Crystal record: CuGe2SSe2 (P3m1)

CuGe2SSe2 was built from SnGe2SSe2 (P3m1; itself made from GeSe by substitution) by replacing Sn by Cu.

Our DFT code relaxed the cell in PBEsol, with our DFT code's soft PAW datasets, plane waves to 420 eV, Gaussian smearing of 0.1 eV. That geometry also served for the hybrid HSE06 (our DFT code). A copy was also relaxed with the machine-learned potential PET-MAD-S 1.6.

Computing times, on virtual CPUs of a shared AMD EPYC server
Method | k-points | One run
PBEsol (our DFT code) | 10×10×2 | 66 s on 1 CPU
r2SCAN (GPAW) | 10×10×2 | not given
HSE06 (our DFT code) | 10×10×2 | 3.2 min on 8 CPUs
PET-MAD-S 1.6 | n/a | under 1 s on 1 CPU
One run is the wall time to compute the 12-atom cell from scratch, at fixed geometry with those k-points, plus any analysis of its bands, orbitals and charges, which differs between methods.

A machine-learned potential finds that this structure, once disturbed, distorts and gains at least 34 meV per atom. The formation energy's elemental references include the S8 molecule. HSE06 tends to make a metal's bands too wide and its moments too large, so a GGA is often nearer to measurement. The density of states is a broadened average over interpolated bands, and can be 20% or more from the value at the Fermi level itself.

The crystal is trigonal (P3m1). Its primitive cell in extended XYZ format, in Å:
12
Lattice="3.736 0 0 -1.868 3.2355 0 0 0 18.241" pbc="T T T"
S 1.868 1.078 10.743
S 0 0 13.788
Ge 0 0 18.013
Ge 0 2.157 3.163
Ge 0 0 9.174
Ge 0 2.157 12.27
Se 1.868 1.078 1.532
Se 0 0 4.792
Se 0 2.157 7.572
Se 0 2.157 16.466
Cu 1.868 1.078 6.165
Cu 1.868 1.078 14.889

At 0 K, PBEsol finds a vibration that is very soft or unstable.

Formation energy (eV/atom): PBEsol gives −0.205, PET-MAD-S 1.6 gives −0.154
Volume per atom (Å³): PBEsol gives 18.37, PET-MAD-S 1.6 gives 19.16
Density of states within 0.4 eV of E_F (states/eV per atom): PBEsol gives 0.34, HSE06 gives 0.29
Highest phonon at Γ (cm⁻¹): PBEsol gives 241, PET-MAD-S 1.6 gives 240

It has no band gap in PBEsol. It has none in HSE06 either. Local-orbital optB88-vdW in the program CP2K has no result, as its relaxation didn't settle in 14 steps.